Relaxed structures: Ti2Pd3AlCl2

In Ti2Pd3AlCl2, every Ti atom was replaced by Zr or Hf. Each began in the structure of Ti2Pd3AlCl2, and the atoms and the lattice relaxed within its symmetry.

Ti2Pd3AlCl2 (I-4m2), unstable to distortion according to a learned potential, relaxed in PBE+D3(BJ):
{"group": "I-4m2", "cell": {"a": 3.364, "c": 25.884}, "sites": [["Al", "2b", 0, 0, 0.5], ["Cl", "4e", 0, 0, 0.1976], ["Pd", "2a", 0, 0, 0], ["Pd", "4f", 0, 0.5, 0.5842], ["Ti", "4f", 0, 0.5, 0.1299]]}

Zr2Pd3AlCl2 (I-4m2), held on the lattice of Ti2Pd3AlCl2, relaxed in PBE+D3(BJ):
{"group": "I-4m2", "cell": {"a": 3.364, "c": 25.891}, "sites": [["Al", "2b", 0, 0, 0.5], ["Cl", "4e", 0, 0, 0.2067], ["Pd", "2a", 0, 0, 0], ["Pd", "4f", 0, 0.5, 0.583], ["Zr", "4f", 0, 0.5, 0.1341]]}
